VIrSi (P-62m)

VIrSi was derived from VRuSi (P-62m; itself made from ZrRuSi by substitution) by replacing Ru by Ir.

Method
VASP relaxed the cell in PBE, with PBE PAW potentials (Si, V_sv, Ir), a 500 eV cutoff, Gaussian smearing of 0.1 eV. A copy was also relaxed with the machine-learned potential PET-OMat-S.

Computing times, on virtual CPUs of a shared server
Method | k-points | One run
PBE (VASP) | 6×6×9 | 2.5 min on 2 CPUs
PET-OMat-S | n/a | under 1 s on 1 CPU
One run is the wall time to compute the 9-atom cell from scratch, at fixed geometry with those k-points, plus any analysis of its bands, orbitals and charges, which differs between methods.

The density of states is a broadened average over interpolated bands, and can be 20% or more from the value at the Fermi level itself. Bulk VIrSi was computed with parallel spins. At its relaxed geometry under PBE, the lower of two antiparallel starts ends within 15 meV per magnetic atom, so the true order is left open.

Properties
Property | PBE | PET-OMat-S
Formation energy (eV/atom) | −0.618 | −0.612
Spin moment per atom (μB) | 0.45 | n/a
Volume per atom (Å³) | 14.06 | 14.00
Bulk modulus (GPa) | n/a | 200
Density of states at E_F (states/eV per atom) | 0.85 | n/a

It has no band gap in PBE, and the states at the Fermi level are mainly V d and Ir d.

Stability
At 0 K, PET-OMat-S finds it unstable, with imaginary vibration in a supercell of 72 atoms (down to 77i cm⁻¹).

Structure
The crystal is hexagonal, P-62m (No. 189), with a = 6.238 Å, c = 3.755 Å. Its sites are Si 1b (0, 0, 1/2), 2c (1/3, 2/3, 0); V 3g (0, 0.5835, 1/2); Ir 3f (0, 0.2565, 0).